Tetragonal LiVCl4 from first principles

This crystal was modelled from LiVF4 (I41md) by replacing F by Cl.

Method
VASP relaxed the cell in PBEsol, with PBE PAW potentials (Li_sv, Cl, V_sv), a 520 eV cutoff, Gaussian smearing of 0.1 eV. That geometry also served for r2SCAN (VASP).

Computing times, on virtual CPUs of a shared server
Method | k-points | One run
PBEsol (VASP) | 6×6×6 | 2.3 min on 8 CPUs
r2SCAN (VASP) | 6×6×6 | 6.3 min on 8 CPUs
One run is the wall time to compute the 12-atom cell from scratch, at fixed geometry with those k-points, plus any analysis of its bands, orbitals and charges, which differs between methods.

The density of states is a broadened average over interpolated bands, and can be 20% or more from the value at the Fermi level itself. The orbitals' densities at the program's own Fermi level add up to more than the PBEsol density of states. Two such values in three are over 10% too low, and some by half. Bulk LiVCl4 was computed with parallel spins. At its relaxed geometry under PBEsol, one antiparallel start ends about 115 meV per magnetic atom higher, and no other order was tried.

Structure
data_LiVCl4
_symmetry_space_group_name_H-M 'I41md'
_symmetry_Int_Tables_number 109
_cell_length_a 8.02
_cell_length_b 8.02
_cell_length_c 7.292
_cell_angle_alpha 90
_cell_angle_beta 90
_cell_angle_gamma 90
loop_
_atom_site_label
_atom_site_fract_x
_atom_site_fract_y
_atom_site_fract_z
Li1 0 0 0.481
Cl1 0 0.3 0.0145
Cl2 0.2002 0 0.2372
V1 0 0 0.0151

Properties
Property | PBEsol | r2SCAN
Band gap (eV) | 0.00 | 0.53
Formation energy (eV/atom) | −1.426 | n/a
Spin moment per atom (μB) | 0.33 | 0.33
Volume per atom (Å³) | 19.54 | n/a
Density of states within 0.4 eV of E_F (states/eV per atom) | 0.51 | n/a

It has no band gap in PBEsol, and the states at the Fermi level are mainly V d.